Crystal record: Ga2InHf2N5 (R-3m)

Ga2InHf2N5 was derived from Sc2InHf2N5 (R-3m; itself made from HfN by substitution) by replacing Sc by Ga.

PBE: plane-wave DFT (VASP), gave the structure
SevenNet-l3i5: machine-learned potential, relaxed for itself
r2SCAN: meta-GGA DFT (VASP), at the PBE geometry

Computing times, on virtual CPUs of a shared server
Method | k-points | One run
PBE (VASP) | 10×10×10 | 5.4 min on 2 CPUs
r2SCAN (VASP) | 10×10×10 | 9.2 min on 4 CPUs
SevenNet-l3i5 | n/a | under 1 s on 1 CPU
One run is the wall time to compute the 10-atom cell from scratch, at fixed geometry with those k-points, plus any analysis of its bands, orbitals and charges, which differs between methods.

A machine-learned potential finds that this structure, once disturbed, distorts and gains at least 54 meV per atom.

{"space_group": "R-3m (No. 166, hexagonal axes)", "abc_angstrom": [3.185, 3.185, 42.639], "angles": [90, 90, 120], "sites": [["N", "6c", 0, 0, 0.28], ["N", "6c", 0, 0, 0.1099], ["N", "3b", 0, 0, 0.5], ["Ga", "6c", 0, 0, 0.1953], ["In", "3a", 0, 0, 0], ["Hf", "6c", 0, 0, 0.4098]]}

Hf has 6 N at 2.09 to 2.33 Å; Ga has 6 N at 2.19 to 2.21 Å.

Property | Method and value
Band gap (eV) | PBE gives 0.57, r2SCAN gives 0.45
Formation energy (eV/atom) | PBE gives −0.650, SevenNet-l3i5 gives −0.673
Volume per atom (Å³) | PBE gives 12.49, SevenNet-l3i5 gives 12.55
Harmonic-mean electron mass (m_e) | PBE gives 0.398
Harmonic-mean hole mass (m_e) | PBE gives 0.47

In PBE the gap is indirect; the valence edge is mainly In s; the conduction edge is mainly In p and N p.

At 0 K, SevenNet-l3i5 finds it unstable against strain.